Relaxed structures: NaO2Cl

Films of NaO2Cl with (100) faces were cut to different thicknesses. Each has the bulk's composition, and bare surfaces. The in-plane lattice was held at the bulk's, and all atoms relaxed.

NaO2Cl (C2/c), relaxed in r2SCAN+rVV10:
{"group": "C2/c", "cell": {"a": 6.483, "b": 6.284, "c": 6.387, "beta": 119.19}, "sites": [["Cl", "4e", 0, 0.3574, 0.25], ["Na", "4e", 0, 0.1261, 0.75], ["O", "8f", 0.1361, 0.2103, 0.1584]]}

The (100) surface of NaO2Cl (C2/c), 5.8 Å film, relaxed in HSE06:
16
Lattice="6.4721 0 0 0 6.5715 0 0 0 17.4851" pbc="T T F"
O 2.163 2.149 6.608
O 5.399 4.422 6.608
Cl 3.321 1.132 6.742
Cl 0.085 5.44 6.742
Na 0.06 2.509 7.526
Na 3.296 4.062 7.526
O 4.326 1.676 7.809
O 1.09 4.895 7.809
O 0.204 1.61 9.677
O 3.44 4.962 9.677
Na 4.469 0.776 9.96
Na 1.233 5.795 9.96
Cl 1.209 2.154 10.743
Cl 4.445 4.418 10.743
O 2.367 1.137 10.877
O 5.603 5.435 10.877

The (100) surface of NaO2Cl (C2/c), 5.8 Å film, relaxed in PBEsol:
16
Lattice="6.447 0 0 0 6.4497 0 0 0 17.4851" pbc="T T F"
O 2.144 2.071 6.565
O 5.367 4.378 6.565
Cl 3.324 1.063 6.751
Cl 0.1 5.387 6.751
Na 0.066 2.464 7.507
Na 3.29 3.986 7.507
O 4.322 1.651 7.831
O 1.099 4.799 7.831
O 0.19 1.574 9.654
O 3.413 4.875 9.654
Na 4.446 0.761 9.978
Na 1.222 5.689 9.978
Cl 1.188 2.162 10.734
Cl 4.412 4.288 10.734
O 2.368 1.154 10.92
O 5.592 5.296 10.92

The (100) surface of NaO2Cl (C2/c), 5.8 Å film, relaxed in r2SCAN:
16
Lattice="6.431 0 0 0 6.3838 0 0 0 17.4851" pbc="T T F"
O 2.084 1.994 6.609
O 5.3 4.389 6.609
Cl 3.267 1.002 6.822
Cl 0.052 5.382 6.822
Na 0.017 2.463 7.512
Na 3.233 3.921 7.512
O 4.271 1.654 7.853
O 1.056 4.729 7.853
O 0.229 1.537 9.632
O 3.445 4.846 9.632
Na 4.484 0.729 9.973
Na 1.268 5.655 9.973
Cl 1.234 2.19 10.663
Cl 4.449 4.194 10.663
O 2.417 1.197 10.876
O 5.632 5.186 10.876

The (100) surface of NaO2Cl (C2/c), 5.8 Å film, relaxed in r2SCAN+rVV10:
16
Lattice="6.3871 0 0 0 6.2813 0 0 0 17.4851" pbc="T T F"
O 2.043 1.919 6.609
O 5.237 4.362 6.609
Cl 3.234 0.94 6.844
Cl 0.041 5.341 6.844
Na 6.384 2.429 7.506
Na 3.191 3.853 7.506
O 4.227 1.623 7.869
O 1.033 4.658 7.869
O 0.243 1.517 9.616
O 3.437 4.764 9.616
Na 4.473 0.712 9.979
Na 1.28 5.569 9.979
Cl 1.236 2.2 10.641
Cl 4.429 4.081 10.641
O 2.427 1.222 10.876
O 5.62 5.06 10.876

The (100) surface of NaO2Cl (C2/c), 8.7 Å film, relaxed in HSE06:
24
Lattice="6.4721 0 0 0 6.5715 0 0 0 20.3792" pbc="T T F"
O 2.114 2.143 6.573
O 5.35 4.429 6.573
Cl 3.205 1.11 6.952
Cl 6.441 5.462 6.952
Na 6.409 2.454 7.382
Na 3.173 4.118 7.382
O 4.199 1.777 7.958
O 0.963 4.794 7.958
O 0.378 1.393 9.449
O 3.614 5.179 9.449
Na 4.638 0.813 10.19
Cl 1.402 2.301 10.19
Cl 4.638 4.27 10.19
Na 1.402 5.758 10.19
O 2.425 1.393 10.93
O 5.661 5.179 10.93
O 5.077 1.777 12.421
O 1.841 4.794 12.421
Na 2.866 2.454 12.997
Na 6.102 4.118 12.997
Cl 6.07 1.11 13.427
Cl 2.834 5.462 13.427
O 0.689 2.143 13.806
O 3.925 4.429 13.806

The (100) surface of NaO2Cl (C2/c), 8.7 Å film, relaxed in PBEsol:
24
Lattice="6.447 0 0 0 6.4497 0 0 0 20.3792" pbc="T T F"
O 2.039 2.039 6.584
O 5.263 4.41 6.584
Cl 3.104 1.012 7.097
Cl 6.327 5.437 7.097
Na 6.334 2.438 7.393
Na 3.111 4.012 7.393
O 4.148 1.769 8.018
O 0.925 4.68 8.018
O 0.361 1.381 9.438
O 3.585 5.068 9.438
Na 4.62 0.793 10.19
Cl 1.396 2.299 10.19
Cl 4.62 4.15 10.19
Na 1.396 5.657 10.19
O 2.431 1.381 10.941
O 5.654 5.068 10.941
O 5.091 1.769 12.361
O 1.868 4.68 12.361
Na 2.905 2.438 12.986
Na 6.128 4.012 12.986
Cl 6.136 1.012 13.282
Cl 2.912 5.437 13.282
O 0.753 2.039 13.795
O 3.977 4.41 13.795

The (100) surface of NaO2Cl (C2/c), 8.7 Å film, relaxed in r2SCAN:
24
Lattice="6.431 0 0 0 6.3838 0 0 0 20.3792" pbc="T T F"
O 1.976 1.987 6.648
O 5.191 4.397 6.648
Cl 2.981 0.956 7.254
Cl 6.197 5.428 7.254
Na 6.263 2.428 7.412
Na 3.047 3.956 7.412
O 4.093 1.751 8.049
O 0.878 4.633 8.049
O 0.355 1.369 9.45
O 3.57 5.015 9.45
Na 4.608 0.777 10.19
Cl 1.393 2.287 10.19
Cl 4.608 4.097 10.19
Na 1.393 5.607 10.19
O 2.431 1.369 10.929
O 5.646 5.015 10.929
O 5.123 1.751 12.33
O 1.908 4.633 12.33
Na 2.954 2.428 12.967
Na 6.169 3.956 12.967
Cl 6.235 0.956 13.126
Cl 3.02 5.428 13.126
O 0.81 1.987 13.731
O 4.025 4.397 13.731

The (100) surface of NaO2Cl (C2/c), 8.7 Å film, relaxed in r2SCAN+rVV10:
24
Lattice="6.3871 0 0 0 6.2813 0 0 0 20.3792" pbc="T T F"
O 1.948 1.911 6.675
O 5.142 4.37 6.675
Cl 2.895 0.895 7.388
Na 6.207 2.393 7.401
Na 3.014 3.888 7.401
Cl 6.088 5.387 7.388
O 4.069 1.709 8.065
O 0.876 4.573 8.065
O 0.34 1.362 9.456
O 3.533 4.92 9.456
Na 4.577 0.756 10.19
Cl 1.383 2.282 10.19
Cl 4.577 4 10.19
Na 1.383 5.526 10.19
O 2.427 1.362 10.923
O 5.621 4.92 10.923
O 5.084 1.709 12.314
O 1.891 4.573 12.314
Cl 6.259 0.895 12.992
Na 2.946 2.393 12.978
Na 6.14 3.888 12.978
Cl 3.065 5.387 12.992
O 0.818 1.911 13.704
O 4.012 4.37 13.704

The (100) surface of NaO2Cl (C2/c), 11.6 Å film, relaxed in HSE06:
32
Lattice="6.4721 0 0 0 6.5715 0 0 0 23.2733" pbc="T T F"
O 2.154 2.154 6.536
O 5.39 4.417 6.536
Cl 3.271 1.131 6.859
Cl 0.035 5.44 6.859
Na 0.003 2.454 7.394
Na 3.239 4.118 7.394
O 4.244 1.777 7.9
O 1.008 4.795 7.9
O 0.416 1.368 9.454
O 3.652 5.204 9.454
Na 4.602 0.85 10.082
Na 1.366 5.721 10.082
Cl 1.351 2.271 10.316
Cl 4.587 4.301 10.316
O 2.443 1.38 10.971
O 5.679 5.192 10.971
O 5.106 1.906 12.302
O 1.87 4.665 12.302
Cl 6.198 1.015 12.957
Cl 2.962 5.557 12.957
Na 2.947 2.436 13.191
Na 6.183 4.136 13.191
O 0.661 1.918 13.819
O 3.897 4.653 13.819
O 3.305 1.509 15.374
O 0.069 5.062 15.374
Na 1.074 0.832 15.879
Na 4.31 5.74 15.879
Cl 4.278 2.154 16.414
Cl 1.042 4.417 16.414
O 5.395 1.131 16.737
O 2.159 5.44 16.737

The (100) surface of NaO2Cl (C2/c), 11.6 Å film, relaxed in PBEsol:
32
Lattice="6.447 0 0 0 6.4497 0 0 0 23.2733" pbc="T T F"
O 2.182 2.08 6.506
O 5.405 4.37 6.506
Cl 3.331 1.072 6.836
Cl 0.107 5.377 6.836
Na 0.066 2.415 7.406
Na 3.289 4.034 7.406
O 4.297 1.737 7.901
O 1.074 4.712 7.901
O 0.404 1.363 9.479
O 3.628 5.087 9.479
Na 4.584 0.833 10.069
Na 1.36 5.616 10.069
Cl 1.301 2.27 10.407
Cl 4.525 4.179 10.407
O 2.469 1.398 10.995
O 5.693 5.052 10.995
O 5.051 1.827 12.278
O 1.827 4.623 12.278
Cl 6.219 0.954 12.867
Cl 2.995 5.495 12.867
Na 2.936 2.392 13.204
Na 6.159 4.058 13.204
O 0.669 1.862 13.794
O 3.892 4.588 13.794
O 3.223 1.488 15.373
O 6.446 4.962 15.373
Na 1.007 0.81 15.867
Na 4.231 5.64 15.867
Cl 4.189 2.152 16.437
Cl 0.966 4.297 16.437
O 5.338 1.145 16.767
O 2.115 5.305 16.767

The (100) surface of NaO2Cl (C2/c), 11.6 Å film, relaxed in r2SCAN:
32
Lattice="6.431 0 0 0 6.3838 0 0 0 23.2733" pbc="T T F"
O 1.994 2.014 6.607
O 5.209 4.369 6.607
Cl 3.103 1.005 7.035
Cl 6.318 5.379 7.035
Na 6.3 2.412 7.452
Na 3.085 3.972 7.452
O 4.1 1.748 8.013
O 0.885 4.636 8.013
O 0.363 1.348 9.48
O 3.578 5.036 9.48
Na 4.559 0.8 10.139
Na 1.343 5.584 10.139
Cl 1.318 2.27 10.324
Cl 4.533 4.113 10.324
O 2.418 1.369 10.991
O 5.634 5.015 10.991
O 5.083 1.823 12.283
O 1.868 4.561 12.283
Cl 6.183 0.921 12.949
Cl 2.968 5.462 12.949
Na 2.942 2.392 13.135
Na 6.158 3.992 13.135
O 0.708 1.844 13.793
O 3.923 4.54 13.793
O 3.401 1.444 15.26
O 0.186 4.939 15.26
Na 1.201 0.78 15.821
Na 4.416 5.603 15.821
Cl 4.399 2.187 16.238
Cl 1.183 4.197 16.238
O 5.508 1.178 16.666
O 2.292 5.206 16.666

The (100) surface of NaO2Cl (C2/c), 14.5 Å film, relaxed in HSE06:
40
Lattice="6.4721 0 0 0 6.5715 0 0 0 26.1674" pbc="T T F"
O 2.159 2.151 6.522
O 5.395 4.42 6.522
Cl 3.267 1.127 6.871
Cl 0.031 5.444 6.871
Na 6.47 2.453 7.364
Na 3.234 4.119 7.364
O 4.242 1.785 7.902
O 1.006 4.787 7.902
O 0.422 1.368 9.42
O 3.658 5.203 9.42
Na 4.633 0.852 10.098
Na 1.397 5.72 10.098
Cl 1.392 2.264 10.246
Cl 4.628 4.307 10.246
O 2.439 1.349 10.945
O 5.675 5.223 10.945
O 5.155 1.955 12.292
O 1.919 4.616 12.292
Cl 6.148 1.05 13.084
Na 2.912 2.4 13.084
Na 6.148 4.171 13.084
Cl 2.912 5.522 13.084
O 0.668 1.955 13.875
O 3.904 4.616 13.875
O 3.384 1.349 15.222
O 0.148 5.223 15.222
Cl 4.431 2.264 15.921
Cl 1.195 4.307 15.921
Na 1.19 0.852 16.07
Na 4.426 5.72 16.07
O 5.401 1.368 16.747
O 2.165 5.203 16.747
O 1.581 1.785 18.266
O 4.817 4.787 18.266
Na 5.825 2.453 18.803
Na 2.589 4.119 18.803
Cl 2.556 1.127 19.296
Cl 5.792 5.444 19.296
O 3.664 2.151 19.645
O 0.428 4.42 19.645

The (100) surface of NaO2Cl (C2/c), 14.5 Å film, relaxed in PBEsol:
40
Lattice="6.447 0 0 0 6.4497 0 0 0 26.1674" pbc="T T F"
O 2.076 2.058 6.551
O 5.3 4.392 6.551
Cl 3.192 1.046 6.971
Cl 6.415 5.404 6.971
Na 6.388 2.427 7.409
Na 3.164 4.023 7.409
O 4.181 1.765 7.979
O 0.958 4.684 7.979
O 0.374 1.362 9.452
O 3.597 5.087 9.452
Na 4.591 0.824 10.139
Na 1.367 5.626 10.139
Cl 1.348 2.265 10.299
Cl 4.572 4.185 10.299
O 2.422 1.339 10.986
O 5.645 5.111 10.986
O 5.112 1.902 12.29
O 1.889 4.548 12.29
Cl 6.124 0.987 13.084
Na 2.9 2.379 13.084
Na 6.124 4.071 13.084
Cl 2.9 5.463 13.084
O 0.688 1.902 13.878
O 3.912 4.548 13.878
O 3.379 1.339 15.181
O 0.155 5.111 15.181
Cl 4.452 2.265 15.869
Cl 1.229 4.185 15.869
Na 1.209 0.824 16.029
Na 4.433 5.626 16.029
O 5.427 1.362 16.715
O 2.203 5.087 16.715
O 1.619 1.765 18.188
O 4.843 4.684 18.188
Na 5.859 2.427 18.759
Na 2.636 4.023 18.759
Cl 2.609 1.046 19.196
Cl 5.832 5.404 19.196
O 3.724 2.058 19.617
O 0.501 4.392 19.617

The (100) surface of NaO2Cl (C2/c), 14.5 Å film, relaxed in r2SCAN:
40
Lattice="6.431 0 0 0 6.3838 0 0 0 26.1674" pbc="T T F"
O 1.943 2.007 6.64
O 5.159 4.377 6.64
Cl 3.024 0.99 7.124
Cl 6.24 5.394 7.124
Na 6.24 2.415 7.459
Na 3.025 3.969 7.459
O 4.048 1.758 8.056
O 0.833 4.626 8.056
O 0.322 1.348 9.48
O 3.537 5.036 9.48
Na 4.537 0.801 10.185
Na 1.322 5.583 10.185
Cl 1.315 2.265 10.282
Cl 4.531 4.119 10.282
O 2.368 1.342 10.997
O 5.584 5.041 10.997
O 5.093 1.859 12.306
O 1.878 4.525 12.306
Cl 6.109 0.941 13.084
Na 2.893 2.376 13.084
Na 6.109 4.008 13.084
Cl 2.893 5.443 13.084
O 0.693 1.859 13.861
O 3.908 4.525 13.861
O 3.418 1.342 15.17
O 0.202 5.041 15.17
Cl 4.471 2.265 15.885
Cl 1.255 4.119 15.885
Na 1.249 0.801 15.983
Na 4.464 5.583 15.983
O 5.465 1.348 16.688
O 2.249 5.036 16.688
O 1.738 1.758 18.112
O 4.953 4.626 18.112
Na 5.977 2.415 18.709
Na 2.761 3.969 18.709
Cl 2.762 0.99 19.043
Cl 5.977 5.394 19.043
O 3.843 2.007 19.527
O 0.627 4.377 19.527
